Relaxed structures: BaMg3

Films of BaMg3 were cut with (0001) or (10-11) faces. Each has the bulk's composition, and bare surfaces. The in-plane lattice was held at the bulk's, and all atoms relaxed.

BaMg3 (P63/mmc), relaxed in r2SCAN:
{"group": "P6_3/mmc", "cell": {"a": 7.737, "c": 5.307}, "sites": [["Ba", "2d", "1/3", "2/3", 0.75], ["Mg", "6h", 0.1363, 0.2725, 0.25]]}

BaMg3 (P63/mmc), relaxed in r2SCAN+rVV10:
{"group": "P6_3/mmc", "cell": {"a": 7.666, "c": 5.319}, "sites": [["Ba", "2d", "1/3", "2/3", 0.75], ["Mg", "6h", 0.1377, 0.2755, 0.25]]}

The (0001) surface of BaMg3 (P63/mmc), 8.0 Å film, relaxed in r2SCAN:
12
Lattice="7.7358 0 0 -3.8679 6.6994 0 0 0 18.3582" pbc="T T F"
Ba 3.868 2.233 6.124
Mg 0 1.824 6.914
Mg -2.288 5.787 6.914
Mg 2.288 5.787 6.914
Mg 2.211 1.277 9.179
Mg 5.524 1.277 9.179
Mg 3.868 4.146 9.179
Ba 0 4.466 9.179
Mg 0 1.824 11.444
Mg -2.288 5.787 11.444
Mg 2.288 5.787 11.444
Ba 3.868 2.233 12.234

The (0001) surface of BaMg3 (P63/mmc), 8.0 Å film, relaxed in PBEsol:
12
Lattice="7.4287 0 0 -3.7143 6.4334 0 0 0 18.3582" pbc="T T F"
Ba 3.714 2.144 6.108
Mg 0 1.86 6.755
Mg -2.104 5.504 6.755
Mg 2.104 5.504 6.755
Mg 2.012 1.162 9.179
Mg 5.417 1.162 9.179
Mg 3.714 4.11 9.179
Ba 0 4.289 9.179
Mg 0 1.86 11.603
Mg -2.104 5.504 11.603
Mg 2.104 5.504 11.603
Ba 3.714 2.144 12.251

The (0001) surface of BaMg3 (P63/mmc), 8.0 Å film, relaxed in r2SCAN+rVV10:
12
Lattice="7.6656 0 0 -3.8328 6.6386 0 0 0 18.3582" pbc="T T F"
Ba 3.833 2.213 6.114
Mg 0 1.832 6.88
Mg -2.246 5.723 6.88
Mg 2.246 5.723 6.88
Mg 2.172 1.254 9.179
Mg 5.494 1.254 9.179
Mg 3.833 4.131 9.179
Ba 0 4.426 9.179
Mg 0 1.832 11.478
Mg -2.246 5.723 11.478
Mg 2.246 5.723 11.478
Ba 3.833 2.213 12.244

The (10-11) surface of BaMg3 (P63/mmc), 8.2 Å film, relaxed in r2SCAN:
16
Lattice="9.3795 -0.069 0 -3.1381 7.0708 0 0 0 20.3665" pbc="T T F"
Mg 6.068 0.073 7.011
Mg 4.126 4.451 7.011
Ba 2.476 1.099 7.379
Ba 7.407 3.287 8.124
Mg 1.438 4.87 8.613
Mg 5.465 6.657 8.71
Mg 5.304 0.562 9.959
Mg 3.975 3.556 9.959
Mg 0.731 2.116 10.407
Mg -1.078 6.193 10.407
Mg 6.812 3.023 11.656
Mg 1.459 4.879 11.754
Ba 4.869 6.393 12.243
Ba 3.559 1.579 12.988
Mg -0.033 2.605 13.356
Mg -1.229 5.298 13.356

The (10-11) surface of BaMg3 (P63/mmc), 8.2 Å film, relaxed in PBEsol:
16
Lattice="9.1662 0.0043 0 -3.0135 6.79 0 0 0 20.3665" pbc="T T F"
Mg 5.867 0.186 6.935
Mg 4.073 4.226 6.935
Ba 2.324 1.031 7.404
Ba 7.281 3.231 8.122
Mg 1.407 4.688 8.587
Mg 5.296 6.414 8.756
Mg 5.22 0.578 9.931
Mg 3.931 3.483 9.931
Mg 0.698 2.049 10.435
Mg -1.026 5.933 10.435
Mg 6.775 3.007 11.61
Mg 1.498 4.728 11.78
Ba 4.79 6.19 12.244
Ba 3.594 1.595 12.962
Mg 0.052 2.441 13.432
Mg -1.169 5.191 13.432

The (10-11) surface of BaMg3 (P63/mmc), 8.2 Å film, relaxed in r2SCAN+rVV10:
16
Lattice="9.3288 -0.0531 0 -3.1096 7.0066 0 0 0 20.3665" pbc="T T F"
Mg 6.021 0.098 6.984
Mg 4.112 4.399 6.984
Ba 2.428 1.078 7.372
Ba 7.383 3.277 8.12
Mg 1.438 4.832 8.609
Mg 5.411 6.595 8.726
Mg 5.276 0.568 9.945
Mg 3.961 3.532 9.945
Mg 0.731 2.098 10.421
Mg -1.064 6.141 10.421
Mg 6.815 3.024 11.64
Mg 1.459 4.841 11.757
Ba 4.843 6.343 12.246
Ba 3.579 1.588 12.995
Mg -0.014 2.568 13.382
Mg -1.215 5.273 13.382
